Relaxed structures: AgCuIn4

In AgCuIn4, a fraction x of the Ag atoms was replaced by Au. Every composition used one cell of 12 atoms with 2 of these sites, and the atoms and the lattice relaxed.

AgCuIn4 (I422), relaxed in PBEsol (GPAW):
{"group": "I422", "cell": {"a": 6.715, "c": 5.414}, "sites": [["Ag", "2a", 0, 0, 0], ["Cu", "2b", 0, 0, 0.5], ["In", "8j", 0.1579, 0.3421, 0.75]]}

AgAuCu2In8 (P422), relaxed in PBEsol (GPAW):
{"group": "P422", "cell": {"a": 6.713, "c": 5.418}, "sites": [["Ag", "1d", 0.5, 0.5, 0.5], ["Au", "1a", 0, 0, 0], ["Cu", "1b", 0, 0, 0.5], ["Cu", "1c", 0.5, 0.5, 0], ["In", "8p", 0.1574, 0.343, 0.7501]]}
